Relaxed structures: CoTe2

Films of CoTe2 with (110) faces were cut to different thicknesses. Each has the bulk's composition, and bare surfaces. The in-plane lattice was held at the bulk's, and all atoms relaxed.

CoTe2 (Pa-3), relaxed in PBE (Quantum ESPRESSO):
{"group": "Pa-3", "cell": {"a": 6.332}, "sites": [["Co", "4b", 0, 0, 0.5], ["Te", "8c", 0.1349, 0.1349, 0.1349]]}

The (110) surface of CoTe2 (Pa-3), 4.4 Å film, relaxed in PBE (Quantum ESPRESSO):
12
Lattice="6.3316 0 0 0 8.9542 0 0 0 17.2547" pbc="T T F"
Te 3.61 6.342 6.766
Te 5.402 0.976 7.034
Te 0.973 7.662 7.376
Co 3.288 8.766 7.668
Te 2.425 2.179 8.052
Co 3.296 4.498 8.359
Co 0.131 2.218 8.896
Te 5.591 4.537 9.203
Co 0.123 6.904 9.586
Te 4.139 8.007 9.879
Te 2.236 5.739 10.22
Te 0.444 0.373 10.488

The (110) surface of CoTe2 (Pa-3), 6.7 Å film, relaxed in PBE (Quantum ESPRESSO):
18
Lattice="6.3316 0 0 0 8.9542 0 0 0 19.4756" pbc="T T F"
Te 3.421 6.617 6.458
Te 5.366 1.177 7.532
Te 0.763 7.813 7.473
Co 3.124 8.896 7.667
Co 3.217 4.541 7.784
Te 5.651 4.482 8.436
Te 2.299 2.247 8.513
Co 0 2.239 9.738
Co 0 6.716 9.738
Te 4.036 7.852 9.683
Te 2.295 5.579 9.793
Te 4.032 2.23 10.962
Te 0.68 8.949 11.04
Co 3.115 8.891 11.692
Co 3.207 4.536 11.808
Te 0.965 3.301 11.944
Te 5.569 5.619 12.002
Te 2.911 6.815 13.018

The (110) surface of CoTe2 (Pa-3), 8.9 Å film, relaxed in PBE (Quantum ESPRESSO):
24
Lattice="6.3316 0 0 0 8.9542 0 0 0 21.6965" pbc="T T F"
Te 3.512 6.659 6.502
Te 0.817 7.807 7.448
Te 5.385 1.163 7.508
Co 3.3 4.582 7.807
Co 3.15 8.899 7.763
Te 2.314 2.287 8.426
Te 5.703 4.477 8.449
Co 0.038 2.221 9.73
Co 0.09 6.732 9.723
Te 2.4 5.574 9.847
Te 4.089 7.89 9.81
Te 0.861 8.94 10.83
Te 4.027 2.253 10.867
Te 5.565 5.619 11.849
Te 0.923 3.302 11.887
Co 3.204 0.018 11.967
Co 3.256 4.46 11.974
Te 2.538 6.716 13.248
Te 5.479 8.906 13.27
Co 6.315 2.294 13.933
Co 0.134 6.611 13.889
Te 2.219 1.075 14.189
Te 3.983 3.385 14.249
Te 0.346 4.534 15.194
